Relaxed structures from a DFT study of P on N's site in GaN (P63mc); neutral

They can include metastable forms, forms that only their symmetry keeps from distorting, and reference structures, such as a clean host or a free molecule. Many lattices were held, and may come from another functional.

A supercell with the defect (36 Ga, 35 N and 1 P atoms), relaxed in r2SCAN:
72
Lattice="9.567 0 0 4.7835 8.2853 0 0 0 10.3854" pbc="T T T"
Ga 4.786 4.605 0.014
Ga 9.57 7.367 0.003
P 9.564 1.839 1.925
N 3.233 1.838 1.951
N 6.329 1.838 1.951
N 4.781 4.601 1.964
N 7.947 4.641 1.951
N 11.182 4.641 1.952
N 6.399 7.323 1.951
N 12.73 7.323 1.951
N 9.564 7.362 1.962
Ga 4.781 0.916 2.599
Ga 3.184 3.679 2.593
Ga 6.378 3.679 2.593
Ga 4.781 6.445 2.593
Ga 7.972 6.443 2.599
Ga 11.157 6.443 2.599
Ga 1.77 0.816 2.685
Ga 7.791 0.816 2.685
Ga 9.564 3.887 2.686
N 3.193 3.685 4.549
N 6.38 3.685 4.549
N 4.786 6.445 4.55
N 1.635 0.901 4.618
N 4.786 0.919 4.554
N 7.938 0.901 4.618
N 9.57 3.728 4.619
N 7.978 6.448 4.554
N 11.161 6.448 4.554
Ga 9.57 1.844 5.157
Ga 3.214 1.855 5.213
Ga 6.358 1.855 5.213
Ga 4.786 4.605 5.193
Ga 7.953 4.619 5.213
Ga 11.186 4.619 5.213
Ga 6.382 7.342 5.213
Ga 12.758 7.341 5.213
Ga 9.57 7.367 5.201
N 9.564 1.839 7.125
N 3.206 1.851 7.151
N 6.356 1.851 7.151
N 4.781 4.6 7.153
N 7.949 4.611 7.151
N 11.179 4.611 7.151
N 6.374 7.339 7.151
N 12.755 7.339 7.151
N 9.564 7.362 7.154
Ga 1.613 0.906 7.724
Ga 7.949 0.906 7.724
Ga 9.564 3.705 7.724
Ga 4.781 0.916 7.802
Ga 3.192 3.683 7.804
Ga 6.37 3.683 7.804
Ga 4.781 6.436 7.804
Ga 7.972 6.443 7.802
Ga 11.157 6.443 7.802
N 1.635 0.901 9.659
N 4.786 0.92 9.749
N 7.938 0.901 9.659
N 9.57 3.728 9.659
N 7.978 6.448 9.749
N 11.162 6.448 9.749
N 3.191 3.684 9.758
N 6.382 3.684 9.758
N 4.786 6.448 9.758
Ga 9.57 1.844 10.105
Ga 3.186 1.836 10.379
Ga 6.386 1.836 10.379
Ga 7.984 4.605 10.379
Ga 11.155 4.605 10.379
Ga 6.384 7.375 10.379
Ga 12.755 7.375 10.379

A supercell with the defect (96 Ga, 95 N and 1 P atoms), relaxed in r2SCAN:
192
Lattice="12.756 0 0 6.378 11.047 0 0 0 15.5782" pbc="T T T"
Ga 4.781 4.602 0.003
Ga 7.976 4.602 0.003
Ga 6.379 7.369 0.003
N 6.377 1.848 1.949
P 12.755 1.84 1.934
N 9.56 7.36 1.95
N 15.951 7.36 1.949
N 3.258 1.836 1.955
N 9.497 1.836 1.955
N 4.782 4.602 1.959
N 7.972 4.602 1.959
N 11.13 4.664 1.955
N 14.38 4.664 1.955
N 6.377 7.365 1.959
N 12.755 7.37 1.958
N 8.01 10.068 1.955
N 11.166 10.123 1.958
N 14.344 10.123 1.958
N 17.5 10.068 1.955
Ga 4.822 0.916 2.601
Ga 7.933 0.916 2.601
Ga 3.185 3.68 2.599
Ga 6.377 3.685 2.594
Ga 9.569 3.68 2.599
Ga 4.785 6.442 2.594
Ga 7.969 6.442 2.594
Ga 11.145 6.479 2.602
Ga 14.366 6.479 2.601
Ga 6.377 9.209 2.599
Ga 9.589 9.174 2.601
Ga 12.755 9.205 2.598
Ga 15.922 9.173 2.601
Ga 1.787 0.809 2.683
Ga 10.967 0.809 2.683
Ga 12.755 3.904 2.683
N 1.635 0.898 4.618
N 4.792 0.919 4.559
N 7.966 0.919 4.559
N 11.123 0.898 4.618
N 3.188 3.682 4.559
N 6.379 3.682 4.552
N 9.569 3.682 4.559
N 12.757 3.728 4.618
N 4.783 6.445 4.552
N 7.974 6.445 4.552
N 11.16 6.452 4.559
N 14.353 6.452 4.559
N 6.379 9.208 4.559
N 9.573 9.201 4.559
N 12.757 9.206 4.555
N 15.94 9.201 4.559
Ga 3.212 1.848 5.223
Ga 6.379 1.844 5.201
Ga 9.546 1.848 5.224
Ga 12.757 1.842 5.164
Ga 4.787 4.605 5.191
Ga 7.971 4.605 5.191
Ga 11.145 4.619 5.224
Ga 14.368 4.619 5.223
Ga 6.379 7.362 5.191
Ga 9.566 7.364 5.201
Ga 12.757 7.368 5.199
Ga 15.948 7.364 5.201
Ga 7.979 10.105 5.224
Ga 11.165 10.126 5.199
Ga 14.349 10.125 5.199
Ga 17.535 10.105 5.224
N 12.755 1.84 7.135
N 4.786 4.604 7.148
N 7.968 4.604 7.148
N 6.377 7.36 7.148
N 3.197 1.845 7.17
N 6.377 1.843 7.154
N 9.557 1.845 7.17
N 11.153 4.608 7.169
N 14.358 4.608 7.169
N 9.565 7.363 7.154
N 12.755 7.365 7.153
N 15.946 7.363 7.154
N 7.972 10.116 7.17
N 11.162 10.125 7.153
N 14.349 10.125 7.153
N 17.538 10.116 7.17
Ga 1.592 0.921 7.782
Ga 4.788 0.918 7.797
Ga 7.966 0.917 7.796
Ga 11.162 0.921 7.782
Ga 3.197 3.687 7.797
Ga 6.377 3.684 7.793
Ga 9.558 3.687 7.797
Ga 12.755 3.68 7.782
Ga 4.785 6.442 7.793
Ga 7.97 6.443 7.792
Ga 11.16 6.45 7.796
Ga 14.351 6.45 7.796
Ga 6.377 9.195 7.797
Ga 9.571 9.202 7.797
Ga 12.755 9.205 7.794
Ga 15.939 9.202 7.797
N 1.597 0.92 9.74
N 4.79 0.918 9.747
N 7.968 0.918 9.747
N 11.16 0.92 9.74
N 3.197 3.687 9.745
N 6.379 3.684 9.748
N 9.561 3.687 9.744
N 12.757 3.685 9.739
N 4.785 6.444 9.748
N 7.972 6.444 9.748
N 11.162 6.451 9.747
N 14.351 6.451 9.747
N 6.379 9.198 9.745
N 9.573 9.203 9.747
N 12.757 9.206 9.747
N 15.94 9.203 9.747
Ga 3.197 1.845 10.37
Ga 6.379 1.843 10.389
Ga 9.561 1.845 10.37
Ga 12.757 1.842 10.37
Ga 4.787 4.605 10.392
Ga 7.971 4.605 10.392
Ga 11.156 4.608 10.37
Ga 14.357 4.608 10.37
Ga 6.379 7.362 10.392
Ga 9.567 7.365 10.389
Ga 12.757 7.367 10.388
Ga 15.947 7.365 10.389
Ga 7.974 10.12 10.37
Ga 11.164 10.126 10.388
Ga 14.349 10.126 10.388
Ga 17.539 10.12 10.37
N 3.203 1.848 12.319
N 6.377 1.843 12.343
N 9.551 1.848 12.318
N 12.755 1.841 12.328
N 4.784 4.603 12.347
N 7.97 4.603 12.346
N 11.147 4.612 12.318
N 14.363 4.612 12.319
N 6.377 7.363 12.347
N 9.564 7.363 12.343
N 12.755 7.365 12.342
N 15.946 7.363 12.343
N 7.973 10.109 12.319
N 11.162 10.126 12.342
N 14.349 10.125 12.342
N 17.537 10.109 12.318
Ga 1.619 0.905 12.918
Ga 11.135 0.905 12.918
Ga 12.755 3.711 12.918
Ga 4.785 0.92 12.979
Ga 7.969 0.92 12.979
Ga 3.188 3.682 12.978
Ga 6.377 3.683 12.986
Ga 9.567 3.681 12.978
Ga 4.783 6.443 12.986
Ga 7.971 6.443 12.986
Ga 11.16 6.446 12.979
Ga 14.351 6.446 12.979
Ga 6.377 9.206 12.978
Ga 9.568 9.203 12.979
Ga 12.755 9.205 12.983
Ga 15.943 9.203 12.979
N 1.635 0.898 14.855
N 4.788 0.92 14.933
N 7.97 0.92 14.933
N 11.123 0.899 14.855
N 3.185 3.68 14.939
N 6.379 3.684 14.941
N 9.573 3.68 14.939
N 12.757 3.729 14.855
N 4.785 6.444 14.941
N 7.972 6.444 14.941
N 11.162 6.449 14.933
N 14.351 6.449 14.933
N 6.379 9.212 14.939
N 9.571 9.204 14.933
N 12.757 9.207 14.938
N 15.942 9.205 14.933
Ga 12.757 1.842 15.302
Ga 3.189 1.835 15.572
Ga 6.379 1.842 15.573
Ga 9.569 1.834 15.572
Ga 11.169 4.607 15.572
Ga 14.344 4.607 15.572
Ga 9.568 7.366 15.573
Ga 12.757 7.366 15.576
Ga 15.945 7.366 15.573
Ga 7.979 10.131 15.572
Ga 11.163 10.127 15.576
Ga 14.351 10.127 15.576
Ga 17.534 10.132 15.572

A supercell with the defect (36 Ga, 35 N and 1 P atoms), relaxed in HSE06 with r2SCAN's correction to the forces for the k-mesh:
72
Lattice="9.5511 0 0 4.7755 8.2715 0 0 0 10.3603" pbc="T T T"
Ga 4.778 4.597 0.013
Ga 9.553 7.355 0.002
N 3.228 1.835 1.948
N 6.318 1.834 1.948
P 9.549 1.836 1.919
N 7.935 4.633 1.948
N 11.163 4.634 1.948
N 6.389 7.311 1.948
N 12.708 7.311 1.948
N 4.773 4.593 1.96
N 9.548 7.35 1.958
Ga 4.773 0.915 2.591
Ga 3.179 3.673 2.586
Ga 6.368 3.673 2.586
Ga 4.773 6.434 2.586
Ga 7.958 6.432 2.591
Ga 11.139 6.432 2.591
Ga 1.771 0.812 2.68
Ga 7.776 0.812 2.68
Ga 9.549 3.884 2.68
N 4.778 0.918 4.543
N 3.187 3.679 4.54
N 6.369 3.679 4.54
N 4.778 6.435 4.54
N 7.965 6.438 4.543
N 11.143 6.438 4.543
N 1.632 0.9 4.608
N 7.924 0.899 4.608
N 9.554 3.722 4.609
Ga 9.553 1.84 5.142
Ga 3.209 1.852 5.2
Ga 6.347 1.852 5.2
Ga 4.778 4.598 5.18
Ga 7.94 4.612 5.2
Ga 11.167 4.612 5.2
Ga 6.371 7.329 5.2
Ga 12.736 7.329 5.2
Ga 9.553 7.355 5.187
N 3.2 1.848 7.134
N 6.346 1.848 7.134
N 9.549 1.836 7.11
N 4.773 4.593 7.137
N 7.936 4.603 7.134
N 11.161 4.603 7.134
N 6.364 7.327 7.134
N 9.548 7.35 7.137
N 12.733 7.327 7.134
Ga 1.612 0.904 7.704
Ga 7.935 0.904 7.704
Ga 9.549 3.7 7.704
Ga 4.773 0.915 7.783
Ga 3.187 3.677 7.784
Ga 6.36 3.677 7.784
Ga 4.773 6.425 7.784
Ga 7.959 6.432 7.783
Ga 11.139 6.432 7.783
N 1.632 0.9 9.636
N 7.925 0.9 9.636
N 9.554 3.722 9.636
N 4.778 0.919 9.726
N 3.185 3.678 9.735
N 6.372 3.678 9.735
N 4.778 6.437 9.735
N 7.964 6.437 9.726
N 11.143 6.437 9.726
Ga 9.554 1.84 10.072
Ga 3.181 1.833 10.354
Ga 6.375 1.833 10.354
Ga 7.971 4.596 10.353
Ga 11.136 4.596 10.354
Ga 6.373 7.363 10.353
Ga 12.734 7.363 10.353

A supercell with the defect (36 Ga, 35 N and 1 P atoms), relaxed in PBEsol with r2SCAN's correction to the forces for the k-mesh:
72
Lattice="9.5416 0 0 4.7708 8.2633 0 0 0 10.3637" pbc="T T T"
Ga 4.774 4.593 0.015
Ga 9.544 7.348 0.004
N 3.224 1.833 1.947
N 6.312 1.834 1.947
P 9.539 1.834 1.918
N 7.925 4.628 1.946
N 11.152 4.628 1.947
N 6.381 7.302 1.947
N 12.696 7.302 1.947
N 4.768 4.588 1.96
N 9.539 7.342 1.957
Ga 4.768 0.913 2.594
Ga 3.175 3.669 2.588
Ga 6.361 3.669 2.588
Ga 4.768 6.428 2.588
Ga 7.951 6.426 2.594
Ga 11.127 6.426 2.594
Ga 1.768 0.811 2.682
Ga 7.768 0.812 2.682
Ga 9.539 3.879 2.682
N 4.774 0.917 4.543
N 3.184 3.676 4.539
N 6.363 3.676 4.539
N 4.774 6.429 4.54
N 7.958 6.432 4.543
N 11.132 6.432 4.543
N 1.631 0.899 4.61
N 7.917 0.899 4.61
N 9.545 3.719 4.61
Ga 9.545 1.839 5.142
Ga 3.207 1.851 5.203
Ga 6.341 1.851 5.202
Ga 4.773 4.593 5.183
Ga 7.932 4.608 5.202
Ga 11.157 4.608 5.202
Ga 6.365 7.322 5.203
Ga 9.544 7.348 5.191
Ga 12.724 7.321 5.203
N 3.197 1.847 7.135
N 6.339 1.846 7.135
N 9.539 1.833 7.108
N 4.768 4.588 7.138
N 7.927 4.599 7.135
N 11.15 4.599 7.135
N 6.357 7.319 7.135
N 9.539 7.342 7.138
N 12.721 7.319 7.135
Ga 1.609 0.903 7.707
Ga 7.927 0.903 7.707
Ga 9.539 3.695 7.706
Ga 4.768 0.913 7.787
Ga 3.183 3.673 7.789
Ga 6.353 3.673 7.789
Ga 4.768 6.418 7.789
Ga 7.951 6.426 7.787
Ga 11.127 6.426 7.787
N 1.632 0.898 9.638
N 7.917 0.899 9.638
N 9.545 3.719 9.637
N 4.774 0.918 9.729
N 3.182 3.674 9.738
N 6.365 3.674 9.738
N 4.774 6.431 9.738
N 7.956 6.431 9.729
N 11.133 6.431 9.729
Ga 9.545 1.839 10.078
Ga 3.177 1.831 10.359
Ga 6.37 1.832 10.359
Ga 7.964 4.592 10.358
Ga 11.125 4.592 10.359
Ga 6.367 7.357 10.359
Ga 12.722 7.357 10.358
